Relaxed structures: Y6PdBi2

One point defect at a time was put into Y6PdBi2: Y vacancy (11-fold site); Bi vacancy; Bi interstitial. The perfect cell has 27 atoms. Its lattice was held, and the atoms relaxed.

Y6PdBi2 (P31m), relaxed in r2SCAN:
{"group": "P31m", "cell": {"a": 8.454, "c": 4.157}, "sites": [["Bi", "2b", "1/3", "2/3", 0.4999], ["Pd", "1a", 0, 0, 0.9999], ["Y", "3c", 0, 0.2425, 0.5001], ["Y", "3c", 0, 0.603, 0]]}

Y6PdBi2 (started in P31m), relaxed in PBEsol:
{"group": "P-62m", "cell": {"a": 8.368, "c": 4.062}, "sites": [["Bi", "2d", "1/3", "2/3", 0.5], ["Pd", "1a", 0, 0, 0], ["Y", "3f", 0, 0.6004, 0], ["Y", "3g", 0, 0.2431, 0.5]]}

A neutral Y vacancy (11-fold site) in Y6PdBi2 (P31m), 27-atom cell, relaxed in r2SCAN:
26
Lattice="8.4543 0 4.1574 -4.2272 7.3216 4.1574 -4.2272 -7.3216 4.1574" pbc="T T T"
Y -1.964 0 2.189
Y -1.637 -2.848 4.139
Pd 0.221 0 4.082
Pd 8.145 0 4.063
Y -1.637 2.848 4.139
Y 3.328 0 4.295
Y -3.144 -5.563 6.061
Y -3.144 5.563 6.061
Bi 0.001 -4.835 6.228
Bi -4.206 -2.474 6.219
Y -2.125 0 6.233
Bi -4.206 2.474 6.219
Bi 0.001 4.835 6.228
Bi 4.234 -2.463 6.263
Bi 4.234 2.463 6.263
Y 1.008 -1.714 6.363
Y 1.008 1.714 6.363
Y 3.466 0 8.238
Y 2.544 -4.445 8.335
Y -1.665 -3.02 8.306
Y -1.665 3.02 8.306
Y 2.544 4.445 8.335
Pd -0.136 0 8.409
Y -2.222 0 10.296
Y 1.045 -1.751 10.45
Y 1.045 1.751 10.45

A neutral Y vacancy (11-fold site) in Y6PdBi2 (P31m), 27-atom cell, relaxed in PBEsol:
26
Lattice="8.3677 0 4.0623 -4.1838 7.2466 4.0623 -4.1838 -7.2466 4.0623" pbc="T T T"
Y -1.98 0 2.147
Pd 0.166 0 4.017
Pd 8.068 0 3.983
Y -1.627 -2.848 4.05
Y -1.627 2.848 4.05
Y 3.331 0 4.165
Y -3.127 -5.51 5.95
Y -3.127 5.51 5.95
Bi -0.002 -4.803 6.083
Bi -4.162 -2.438 6.081
Bi 4.196 -2.433 6.123
Y -2.067 0 6.079
Bi -4.162 2.438 6.081
Bi 4.196 2.433 6.123
Bi -0.002 4.803 6.083
Y 1.009 -1.718 6.194
Y 1.009 1.718 6.194
Y 2.511 -4.388 8.135
Y -1.662 -2.989 8.12
Y 3.421 0 8.076
Y -1.662 2.989 8.12
Y 2.511 4.388 8.135
Pd -0.081 0 8.199
Y -2.176 0 10.035
Y 1.036 -1.738 10.205
Y 1.036 1.738 10.205

A neutral Bi vacancy in Y6PdBi2 (P31m), 27-atom cell, relaxed in r2SCAN:
{"group": "R3", "cell": {"a": 14.643, "c": 12.472}, "sites": [["Bi", "3a", 0, 0, 0.4942], ["Bi", "3a", 0, 0, 0.8382], ["Bi", "9b", 0, 0.3346, 0.1666], ["Pd", "9b", 0.0005, 0.6585, 0.667], ["Y", "9b", 0.0774, 0.8251, 0.5015], ["Y", "9b", 0.0784, 0.5857, 0.4955], ["Y", "9b", 0.082, 0.8345, 0.1696], ["Y", "9b", 0.1975, 0.4603, 0.004], ["Y", "9b", 0.1985, 0.4632, 0.6622], ["Y", "9b", 0.1992, 0.4652, 0.334]]}

A neutral Bi vacancy in Y6PdBi2 (P31m), 27-atom cell, relaxed in PBEsol:
{"group": "R3", "cell": {"a": 14.493, "c": 12.187}, "sites": [["Bi", "3a", 0, 0, 0.4945], ["Bi", "3a", 0, 0, 0.8378], ["Bi", "9b", 0.0002, 0.3343, 0.1667], ["Pd", "9b", 0, 0.66, 0.6668], ["Y", "9b", 0.0785, 0.8266, 0.5014], ["Y", "9b", 0.0799, 0.5856, 0.4959], ["Y", "9b", 0.0812, 0.8326, 0.1691], ["Y", "9b", 0.1968, 0.4615, 0.0025], ["Y", "9b", 0.1974, 0.4643, 0.6642], ["Y", "9b", 0.1987, 0.4658, 0.3337]]}
